Relaxed structures: Y4ScSe7

One point defect at a time was put into Y4ScSe7: Se vacancy (site 4 of 7); Y vacancy (site 1 of 4). The perfect cell has 36 atoms. Its lattice was held, and the atoms relaxed.

Y4ScSe7 (Cm), relaxed in r2SCAN:
{"group": "Cm", "cell": {"a": 13.179, "b": 3.929, "c": 12.05, "beta": 104.62}, "sites": [["Sc", "2a", 0.3893, 0.5, 0.5799], ["Se", "2a", 0.0359, 0, 0.7809], ["Se", "2a", 0.1598, 0.5, 0.054], ["Se", "2a", 0.2457, 0.5, 0.3628], ["Se", "2a", 0.2681, 0, 0.6488], ["Se", "2a", 0.3387, 0, 0.9507], ["Se", "2a", 0.4628, 0.5, 0.2192], ["Se", "2a", 0.4968, 0, 0.5094], ["Y", "2a", 0.1128, 0, 0.4316], ["Y", "2a", 0.1987, 0.5, 0.8073], ["Y", "2a", 0.3014, 0, 0.194], ["Y", "2a", 0.4996, 0.5, 0.0003]]}

Y4ScSe7 (Cm), relaxed in PBEsol:
{"group": "Cm", "cell": {"a": 12.996, "b": 3.884, "c": 11.9, "beta": 104.68}, "sites": [["Sc", "2a", 0.3877, 0.5, 0.5794], ["Se", "2a", 0.0344, 0, 0.7798], ["Se", "2a", 0.1612, 0.5, 0.053], ["Se", "2a", 0.2458, 0.5, 0.3612], ["Se", "2a", 0.2689, 0, 0.6511], ["Se", "2a", 0.3376, 0, 0.9513], ["Se", "2a", 0.4643, 0.5, 0.2197], ["Se", "2a", 0.4961, 0, 0.5093], ["Y", "2a", 0.1138, 0, 0.4324], ["Y", "2a", 0.1983, 0.5, 0.8066], ["Y", "2a", 0.3019, 0, 0.1952], ["Y", "2a", 0.4997, 0.5, 0.0001]]}

A neutral Se vacancy (site 4 of 7) in Y4ScSe7 (Cm), 36-atom cell, relaxed in r2SCAN:
35
Lattice="6.5894 -5.8937 -0.0027 -6.5894 -5.8937 0.0027 3.0378 0 -11.6611" pbc="T T T"
Y 3.04 -7.851 -11.657
Y 3.04 -3.936 -11.657
Se 5.006 -9.823 -11.079
Se 5.017 -5.894 -11.092
Se 5.006 -1.965 -11.079
Y 6.423 -7.863 -9.419
Y -0.169 -5.894 -9.36
Y 6.423 -3.924 -9.419
Se 1.897 -7.847 -9.078
Se 8.472 -5.894 -9.106
Se 1.897 -3.941 -9.078
Se -1.549 -7.849 -7.562
Se -1.549 -3.939 -7.562
Se 4.951 -5.894 -7.548
Sc 3.277 -7.954 -6.787
Sc 3.277 -3.834 -6.787
Sc -3.386 -5.894 -6.745
Se 1.583 -9.803 -5.935
Se 1.583 -1.985 -5.935
Y 6.423 -5.894 -5.056
Y -0.186 -7.874 -5.022
Y -0.186 -3.914 -5.022
Se 4.448 -7.869 -4.254
Se 4.448 -3.919 -4.254
Se -2.111 -5.894 -4.229
Se 1.155 -7.849 -2.569
Se -5.435 -5.894 -2.558
Se 1.155 -3.939 -2.569
Y -3.388 -7.86 -2.261
Y 3.213 -5.894 -2.317
Y -3.388 -3.927 -2.261
Se -1.938 -9.821 -0.639
Se -1.947 -5.894 -0.621
Se -1.938 -1.966 -0.639
Y -6.585 -5.894 0

A neutral Se vacancy (site 4 of 7) in Y4ScSe7 (Cm), 36-atom cell, relaxed in PBEsol:
35
Lattice="6.4982 -5.8259 -0.0071 -6.4982 -5.8259 0.0071 3.0037 0 -11.5147" pbc="T T T"
Y 3 -7.76 -11.506
Y 3 -3.892 -11.506
Se 4.973 -5.826 -10.966
Se 4.958 -9.708 -10.949
Se 4.958 -1.944 -10.949
Y 6.343 -7.771 -9.296
Y 6.343 -3.881 -9.296
Y -0.159 -5.826 -9.249
Se 8.382 -5.826 -8.979
Se 1.892 -7.756 -8.948
Se 1.892 -3.896 -8.948
Se -1.52 -7.755 -7.491
Se 4.888 -5.826 -7.489
Se -1.52 -3.897 -7.491
Sc 3.268 -7.868 -6.705
Sc -3.309 -5.826 -6.65
Sc 3.268 -3.784 -6.705
Se 1.578 -9.689 -5.854
Se 1.578 -1.963 -5.854
Y -0.2 -7.792 -4.955
Y 6.326 -5.826 -5.008
Y -0.2 -3.859 -4.955
Se 4.384 -7.777 -4.186
Se 4.384 -3.875 -4.186
Se -2.083 -5.826 -4.149
Se 1.122 -7.755 -2.541
Se -5.384 -5.826 -2.529
Se 1.122 -3.897 -2.541
Y 3.173 -5.826 -2.297
Y -3.349 -7.77 -2.243
Y -3.349 -3.882 -2.243
Se -1.931 -9.708 -0.621
Se -1.944 -5.826 -0.601
Se -1.931 -1.944 -0.621
Y 0 0 0.001

A neutral Y vacancy (site 1 of 4) in Y4ScSe7 (Cm), 36-atom cell, relaxed in r2SCAN:
35
Lattice="6.5894 -5.8937 -0.0027 -6.5894 -5.8937 0.0027 3.0378 0 -11.6611" pbc="T T T"
Se 4.972 -5.894 -11.08
Se 5.01 -9.806 -11.047
Se 5.01 -1.982 -11.047
Y 6.558 -7.847 -9.573
Y -0.225 -5.894 -9.576
Y 6.558 -3.941 -9.573
Se 8.556 -5.894 -9.211
Se 1.905 -7.807 -9.097
Se 1.905 -3.98 -9.097
Se -1.594 -7.863 -7.544
Se 5.037 -5.894 -7.507
Se -1.594 -3.924 -7.544
Sc -3.421 -5.894 -6.936
Sc 3.282 -7.839 -6.801
Sc 3.282 -3.948 -6.801
Se 1.575 -9.8 -5.954
Se 1.575 -1.987 -5.954
Se 1.583 -5.894 -5.935
Y -0.248 -7.846 -4.983
Y -0.248 -3.941 -4.983
Y 6.455 -5.894 -4.86
Se 4.451 -7.853 -4.256
Se -2.164 -5.894 -4.264
Se 4.451 -3.935 -4.256
Se 1.166 -7.81 -2.565
Se 1.166 -3.977 -2.565
Se -5.483 -5.894 -2.43
Y -3.495 -7.839 -2.129
Y 3.276 -5.894 -2.119
Y -3.495 -3.948 -2.129
Se -1.926 -9.808 -0.664
Se -1.926 -1.98 -0.664
Se -1.89 -5.894 -0.618
Y 0.013 -7.978 -0.007
Y 0.013 -3.809 -0.007

A neutral Y vacancy (site 1 of 4) in Y4ScSe7 (Cm), 36-atom cell, relaxed in PBEsol:
35
Lattice="6.4982 -5.8259 -0.0071 -6.4982 -5.8259 0.0071 3.0037 0 -11.5147" pbc="T T T"
Se 4.963 -9.697 -10.913
Se 4.93 -5.826 -10.93
Se 4.963 -1.955 -10.913
Y 6.467 -7.759 -9.397
Y -0.214 -5.826 -9.426
Y 6.467 -3.893 -9.397
Se 8.482 -5.826 -9.162
Se 1.904 -7.705 -8.975
Se 1.904 -3.946 -8.975
Se -1.567 -7.775 -7.477
Se -1.567 -3.876 -7.477
Se 4.995 -5.826 -7.423
Sc -3.377 -5.826 -6.872
Sc 3.249 -7.746 -6.715
Sc 3.249 -3.905 -6.715
Se 1.53 -9.691 -5.924
Se 1.563 -5.826 -5.865
Se 1.53 -1.961 -5.924
Y -0.255 -7.753 -4.927
Y -0.255 -3.899 -4.927
Y 6.373 -5.826 -4.775
Se 4.377 -7.765 -4.18
Se -2.167 -5.826 -4.207
Se 4.377 -3.886 -4.18
Se 1.142 -7.718 -2.545
Se 1.142 -3.934 -2.545
Se -5.425 -5.826 -2.346
Y -3.425 -7.754 -2.12
Y 3.236 -5.826 -2.101
Y -3.425 -3.898 -2.12
Se -1.902 -9.704 -0.634
Se -1.873 -5.826 -0.607
Se -1.902 -1.948 -0.634
Y 0.02 -7.879 -0.006
Y 0.02 -3.773 -0.006
